Crystal record: Fe2RhO4 (Fd-3m)

The starting structure is that of V2AlO4 (I41/amd), with V replaced by Fe, and Al replaced by Rh.

VASP relaxed the atoms and the lattice in PBE+U, with PBE PAW potentials (O, Fe_pv, Rh_pv), a 520 eV cutoff, Gaussian smearing of 0.05 eV, U = 5.3 eV on Fe d and 5×5×5 k-points along the computed cell's own vectors. r2SCAN was run once at that geometry, with no U, from the same starting spins. The spins are collinear and spin–orbit coupling is left out, so no moment has an orbital part. An atom's moment is the part within a sphere round it, so the atoms' moments needn't add up to the cell's. In a test, such moments on V to Ni lay typically 0.2 to 0.4 μB from measured ordered moments. In a test, a search of spin orders like the one below ended with antiparallel spins for three in four known antiferromagnets, and with parallel ones for seven in eight ferromagnets.

Computing times, on virtual CPUs of a shared Intel Xeon server
Method | k-points | Work | Runs | Total CPU time
PBE+U (VASP) | 5×5×5 | 1 cell of 14 atoms, relaxed | 6 | 74 min
r2SCAN (VASP) | 5×5×5 | 1 cell of 14 atoms, fixed geometry | 1 | 31 min
A total includes any relaxation, mostly from another method's geometry, and further runs for band edges, spin states, other properties or references, whose cells and meshes can differ.

The PBE+U formation energy is against the pure elements, each relaxed by the same method but with no U on Fe. It includes the fitted corrections of Wang et al. (2021) that the Materials Project uses: −0.687 eV for each O and −2.256 eV for each Fe. In a test on known compounds, such values lay typically 0.05 eV per atom from measured enthalpies, and over 0.18 in one case of ten. It doesn't show whether the crystal is stable against other compounds.

Net spin moment of the 14-atom cell: PBE+U gives 14.00 μB, r2SCAN gives 19.61 μB
Formation energy: PBE+U gives −1.237 eV/atom
Volume: PBE+U gives 11.70 Å³ per atom

In PBE+U the state given has antiparallel spins that don't cancel, and a gap at the computed k-points. Its spins started with sizes of 5 μB on Fe and 1 μB on Rh. The crystal was first relaxed from a start with parallel spins, and two other patterns of signs were then tried at that geometry. The first state is the one given. The nearest other had antiparallel spins that cancel, and lay 188 meV per atom of Fe or Rh above it. An order that wasn't tried may lie lower. The relaxation kept the symmetry of the atoms and their starting spins. Any distortions of under 0.02 Å were then averaged out. The crystal started in the space group I41/amd and ended in Fd-3m. r2SCAN reached another spin state than PBE+U did.

The crystal is cubic, Fd-3m (No. 227, origin choice 1), with a = 8.686 Å. These and the sites are of the conventional cell, and the computed one has 14 atoms.

Element | Site | Position | Spin moment in PBE+U (μB) | Spin moment in r2SCAN (μB)
O | 32e | 0.1389, 0.1389, 0.3611 | 0.12 | 0.26
Fe | 16c | 0.1250, 0.1250, 0.1250 | 4.21 | 3.98
Rh | 8b | 0, 0, 1/2 | −1.88 | 0.50